Computed properties of Pt7Ga2Sn (I4/mmm)

The starting structure is a calculated one from the Alexandria database (agm005869074).

We optimised the atoms and lattice with plane-wave r2SCAN in our DFT code, keeping the symmetry. We then ran the hybrid HSE06 (our DFT code) on the result. For comparison we relaxed it with PBEsol (our DFT code) and the machine-learned potential PET-MAD-S 1.6.

Computing times, on virtual CPUs of a shared AMD EPYC server
Method | k-points | One run
r2SCAN (our DFT code) | 8×8×8 | 78 s on 1 CPU
r2SCAN (VASP) | 8×8×8 | not given
PBEsol (our DFT code) | 8×8×8 | 58 s on 1 CPU
r2SCAN+SOC (our DFT code) | 8×8×8 | 82 s on 2 CPUs
mBEEF (VASP) | 8×8×8 | not given
HSE06 (our DFT code) | 8×8×8 | 50 s on 16 CPUs
PET-MAD-S 1.6 | n/a | under 1 s on 1 CPU
One run is the wall time to compute the 10-atom cell from scratch, at fixed geometry with those k-points, plus any analysis of its bands, orbitals and charges, which differs between methods.

HSE06 tends to make a metal's bands too wide and its moments too large, so a GGA is often nearer to measurement. The density of states is a broadened average over interpolated bands, and can be 20% or more from the value at the Fermi level itself.

Tetragonal, I4/mmm (No. 139), with a = 4.065 Å, c = 19.814 Å
Ga 4e (0, 0, 0.1756)
Sn 2b (0, 0, 1/2)
Pt 2a (0, 0, 0), 4d (0, 1/2, 1/4), 8g (0, 1/2, 0.0996)

At 0 K, PBEsol finds no imaginary vibration at the zone centre.

Property | Method and value
Formation energy (eV/atom) | r2SCAN gives −0.464, PBEsol gives −0.415, PET-MAD-S 1.6 gives −0.467
Volume per atom (Å³) | r2SCAN gives 16.37, PBEsol gives 16.15, PET-MAD-S 1.6 gives 16.38
Bulk modulus (GPa) | PBEsol gives 207, PET-MAD-S 1.6 gives 180
Density of states at E_F (states/eV per atom) | r2SCAN gives 0.31, HSE06 gives 0.22, PBEsol gives 0.33
Shear modulus (GPa) | PBEsol gives 62, PET-MAD-S 1.6 gives 57
Debye temperature from elasticity (K) | PBEsol gives 255, PET-MAD-S 1.6 gives 245
Highest phonon at Γ (cm⁻¹) | PBEsol gives 247, PET-MAD-S 1.6 gives 248

It has no band gap in r2SCAN, and the states at the Fermi level are mainly Pt d. It has none in HSE06 either.